Relaxed structures: Ta3Al5

The amount of Zr in strained Ta3Al5 was varied, by putting it in place of one Ta atom (next to 10 Al and 2 Ta) in cells of 32 and 16 atoms. In each cell the atoms and the lattice normal to the strained plane relaxed.

Ta3Al5 (Pmmm), under +1.2% of biaxial strain in the (010) plane, relaxed in PBE (VASP):
{"group": "Pmmm", "cell": {"a": 3.909, "b": 4.038, "c": 8.397}, "sites": [["Al", "1a", 0, 0, 0], ["Al", "1c", 0, 0, 0.5], ["Al", "1h", 0.5, 0.5, 0.5], ["Al", "2s", 0.5, 0, 0.2406], ["Ta", "1f", 0.5, 0.5, 0], ["Ta", "2r", 0, 0.5, 0.2673]]}

Ta3Al5 (Pmmm), under +1.2% of biaxial strain in the (010) plane, relaxed in r2SCAN (GPAW):
{"group": "Pmmm", "cell": {"a": 3.909, "b": 4.001, "c": 8.397}, "sites": [["Al", "1a", 0, 0, 0], ["Al", "1c", 0, 0, 0.5], ["Al", "1h", 0.5, 0.5, 0.5], ["Al", "2s", 0.5, 0, 0.2411], ["Ta", "1f", 0.5, 0.5, 0], ["Ta", "2r", 0, 0.5, 0.2677]]}

Zr substituting for Ta (next to 10 Al and 2 Ta) in Ta3Al5 (Pmmm), under +1.2% of biaxial strain in the (010) plane, 8.33% Zr, relaxed in PBE (VASP):
{"group": "Fmm2", "cell": {"a": 8.125, "b": 15.637, "c": 16.794}, "sites": [["Al", "8b", 0.25, 0.25, 0.0003], ["Al", "8b", 0.25, 0.25, 0.2495], ["Al", "8c", 0, 0.1252, 0.0002], ["Al", "8c", 0, 0.1257, 0.5016], ["Al", "8d", 0.2471, 0, 0.0021], ["Al", "8d", 0.2491, 0, 0.7491], ["Al", "16e", 0.2474, 0.1268, 0.8695], ["Al", "16e", 0.2499, 0.1252, 0.6296], ["Ta", "4a", 0, 0, 0.1172], ["Ta", "4a", 0, 0, 0.6172], ["Ta", "4a", 0, 0, 0.8833], ["Ta", "8c", 0, 0.1267, 0.7492], ["Ta", "8c", 0, 0.1277, 0.2484], ["Ta", "8c", 0, 0.2492, 0.384], ["Ta", "8c", 0, 0.2498, 0.6163], ["Zr", "4a", 0, 0, 0.3841]]}

Zr substituting for Ta (next to 10 Al and 2 Ta) in Ta3Al5 (Pmmm), under +1.2% of biaxial strain in the (010) plane, 16.7% Zr, relaxed in PBE (VASP):
16
Lattice="0 3.9094 4.0862 0 3.9094 -4.0862 -8.3971 -3.9094 0" pbc="T T T"
Al -8.376 0 -4.062
Ta -6.174 0 -2.043
Al -4.23 1.938 -2.043
Zr -2.254 3.909 -2.043
Al -6.371 -1.955 0
Al -8.376 0 -0.024
Al -4.236 0 -0.019
Al -6.371 1.955 0
Al -1.997 1.955 0
Al -4.236 3.909 0.019
Al -1.997 5.864 0
Ta -8.358 -1.912 2.043
Ta -6.165 0 2.043
Ta -8.358 1.912 2.043
Al -4.23 1.971 2.043
Ta -2.242 3.909 2.043

Zr substituting for Ta (next to 10 Al and 2 Ta) in Ta3Al5 (Pmmm), under +1.2% of biaxial strain in the (010) plane, 16.7% Zr, relaxed in r2SCAN (GPAW):
16
Lattice="0 3.9094 4.0497 0 3.9094 -4.0497 -8.3971 -3.9094 0" pbc="T T T"
Al -8.374 0 -4.029
Ta -6.168 0 -2.025
Al -4.23 1.939 -2.025
Zr -2.257 3.909 -2.025
Al -6.369 -1.955 0
Al -8.374 0 -0.021
Al -4.236 0 -0.019
Al -6.369 1.955 0
Al -2.001 1.955 0
Al -4.236 3.909 0.019
Al -2.001 5.864 0
Ta -8.36 -1.916 2.025
Ta -6.159 0 2.025
Ta -8.36 1.916 2.025
Al -4.23 1.97 2.025
Ta -2.247 3.909 2.025
